Relaxed structures: ScCuS2

In ScCuS2, every S atom was replaced by O or Te. Each began in the structure of ScCuS2, and the atoms and the lattice relaxed within its symmetry.

ScCuS2 (P3m1), relaxed in PBE+U (Quantum ESPRESSO):
{"group": "P3m1", "cell": {"a": 3.761, "c": 6.162}, "sites": [["Cu", "1b", "1/3", "2/3", 0.4113], ["S", "1b", "1/3", "2/3", 0.7832], ["S", "1c", "2/3", "1/3", 0.2489], ["Sc", "1a", 0, 0, 0.9994]]}

ScCuO2 (P3m1), unstable to distortion according to a learned potential, relaxed in PBE (VASP):
{"group": "P3m1", "cell": {"a": 3.202, "c": 5.393}, "sites": [["Cu", "1b", "1/3", "2/3", 0.4505], ["O", "1b", "1/3", "2/3", 0.8051], ["O", "1c", "2/3", "1/3", 0.2001], ["Sc", "1a", 0, 0, 0.987]]}

ScCuTe2 (P3m1), relaxed in PBE+U (Quantum ESPRESSO):
{"group": "P3m1", "cell": {"a": 4.237, "c": 6.971}, "sites": [["Cu", "1b", "1/3", "2/3", 0.4048], ["Sc", "1a", 0, 0, 0.003], ["Te", "1b", "1/3", "2/3", 0.7778], ["Te", "1c", "2/3", "1/3", 0.2573]]}
